Relaxed structures: Y2TaNbO8

One point defect at a time was put into Y2TaNbO8: O vacancy (site 1 of 4); Nb-on-Y antisite (site 2 of 2). The perfect cell has 24 atoms. Its lattice was held, and the atoms relaxed.

A neutral O vacancy (site 1 of 4) in Y2TaNbO8 (C2), 24-atom cell, relaxed in r2SCAN (VASP):
23
Lattice="-0.1608 -5.4879 -3.8262 -0.1608 5.4879 -3.8262 7.029 0 0.0323" pbc="T T T"
O 3.343 -0.366 -5.844
Nb 1.487 1.136 -5.732
Y 5.006 1.438 -5.701
O 6.712 -0.338 -5.588
O 3.613 -3.191 -5.369
O 0.081 2.277 -5.339
O 1.284 -2.232 -4.182
O 4.741 3.199 -4.132
O 5.195 -5.148 -3.981
Y 3.387 -1.454 -3.792
Ta 6.863 -1.11 -3.82
Y -0.161 4.053 -3.848
Ta 3.313 4.377 -3.81
O 1.529 -5.181 -3.686
O 5.062 0.334 -3.639
O 1.945 3.137 -3.491
O 5.462 -2.313 -3.436
O 3.089 -3.209 -2.228
O 6.596 2.323 -2.191
O 0.126 -0.333 -2.108
Nb 5.183 1.164 -1.889
Y 1.667 1.447 -1.89
O 3.308 -0.34 -1.778

A neutral O vacancy (site 1 of 4) in Y2TaNbO8 (C2), 24-atom cell, relaxed in PBEsol (VASP):
23
Lattice="-0.1619 -5.4498 -3.8216 -0.1619 5.4498 -3.8216 6.9591 0 0.0372" pbc="T T T"
O 3.287 -0.354 -5.815
Nb 1.469 1.11 -5.73
Y 4.951 1.431 -5.686
O 6.658 -0.331 -5.59
O 3.577 -3.16 -5.355
O 0.08 2.263 -5.328
O 1.27 -2.224 -4.18
O 4.692 3.165 -4.133
O 5.121 -5.124 -3.952
Y 3.349 -1.445 -3.785
Ta 6.788 -1.088 -3.808
Y -0.163 4.016 -3.841
Ta 3.281 4.368 -3.802
O 1.522 -5.147 -3.695
O 5.022 0.323 -3.646
O 1.924 3.108 -3.479
O 5.402 -2.309 -3.419
O 3.052 -3.178 -2.225
O 6.526 2.312 -2.189
O 0.106 -0.323 -2.087
Nb 5.129 1.134 -1.881
Y 1.65 1.445 -1.896
O 3.29 -0.324 -1.788

A neutral Nb-on-Y antisite (site 2 of 2) in Y2TaNbO8 (C2), 24-atom cell, spin-polarized, relaxed in r2SCAN (VASP):
24
Lattice="-0.1608 -5.4879 -3.8262 -0.1608 5.4879 -3.8262 7.029 0 0.0323" pbc="T T T"
O 3.374 -0.353 -5.873
Nb 1.516 1.136 -5.731
Y 5.031 1.431 -5.715
O 6.687 -0.353 -5.557
O 3.547 -3.207 -5.388
O 0.111 2.304 -5.405
O 1.236 -2.351 -4.205
O 4.773 3.183 -4.133
O 5.181 -5.143 -3.984
O 1.681 0.346 -3.948
Y 3.33 -1.425 -3.798
Ta -0.149 -1.131 -3.821
Y -0.137 4.063 -3.838
Ta 3.342 4.357 -3.815
O 1.512 -5.142 -3.688
O 5.041 0.345 -3.62
O 5.449 -2.305 -3.471
O 1.957 3.137 -3.431
O 3.082 -3.184 -2.232
O 6.675 2.281 -2.216
O 0.08 -0.318 -2.069
Nb 5.191 1.19 -1.889
Nb 1.677 1.458 -1.905
O 3.274 -0.318 -1.741

A neutral Nb-on-Y antisite (site 2 of 2) in Y2TaNbO8 (C2), 24-atom cell, spin-polarized, relaxed in PBEsol (VASP):
24
Lattice="-0.1619 -5.4498 -3.8216 -0.1619 5.4498 -3.8216 6.9591 0 0.0372" pbc="T T T"
O 3.292 -0.333 -5.839
Nb 1.497 1.114 -5.723
Y 4.977 1.428 -5.704
O 6.661 -0.333 -5.57
O 0.107 2.316 -5.403
O 3.458 -3.222 -5.343
O 1.207 -2.333 -4.269
O 4.717 3.133 -4.106
O 5.082 -5.151 -3.943
O 1.637 0.381 -3.894
Y 3.291 -1.432 -3.8
Ta -0.162 -1.086 -3.809
Y -0.136 4.018 -3.825
Ta 3.317 4.363 -3.816
O 1.519 -5.068 -3.73
O 5.033 0.299 -3.644
O 5.398 -2.317 -3.482
O 1.949 3.117 -3.355
O 3.049 -3.134 -2.221
O 6.657 2.228 -2.245
O 0.105 -0.3 -2.032
Nb 5.138 1.145 -1.883
Nb 1.659 1.466 -1.901
O 3.213 -0.3 -1.771
